Crystal record: MgZn3Ge2O8 (Cm)

MgZn3Ge2O8 was built from Mg2SiO4 (Cmc21) by replacing Si by Ge, then replacing 75% of the Mg by Zn in an ordered pattern.

Method
The geometry is from r2SCAN (our DFT code, 500 eV cutoff) under symmetry constraints. Single-point runs followed with the hybrid HSE06 (VASP). Values from PBEsol (our DFT code) follow a separate relaxation.

Computing times, on virtual CPUs of a shared AMD EPYC server
Method | k-points | One run
r2SCAN (our DFT code) | 9×9×3 | 2.5 min on 1 CPU
PBEsol (our DFT code) | 9×9×3 | 99 s on 1 CPU
HSE06 (VASP) | 5×5×2 | not given
One run is the wall time to compute the 14-atom cell from scratch, at fixed geometry with those k-points, plus any analysis of its bands, orbitals and charges, which differs between methods.

A machine-learned potential finds that this structure, once disturbed, distorts and gains at least 70 meV per atom.

Properties
Band gap (eV): r2SCAN gives 2.45, HSE06 gives 3.62, PBEsol gives 1.69
Formation energy (eV/atom): r2SCAN gives −1.826, PBEsol gives −1.698
Volume per atom (Å³): r2SCAN gives 9.57, PBEsol gives 9.62
Harmonic-mean electron mass (m_e): r2SCAN gives 0.261, PBEsol gives 0.233

In r2SCAN the gap is indirect; the valence edge is mainly O p; the conduction edge is mainly O s and Zn s.

Stability
At 0 K, r2SCAN finds a vibration that is very soft or unstable.

Structure
Monoclinic, Cm (No. 8), with a = 9.664 Å, b = 2.861 Å, c = 9.692 Å, β = 90.2°
O 2a (0.003, 0, 0.747), 2a (0, 0, 0.250), 2a (0.250, 0, 0.643), 2a (0.751, 0, 0.143), 2a (0.290, 0, 0.365), 2a (0.706, 0, 0.866), 2a (0.460, 0, 0.017), 2a (0.541, 0, 0.514)
Zn 2a (0.105, 0, 0.991), 2a (0.895, 0, 0.493), 2a (0.358, 0, 0.837)
Mg 2a (0.641, 0, 0.331)
Ge 2a (0.374, 0, 0.188), 2a (0.625, 0, 0.685)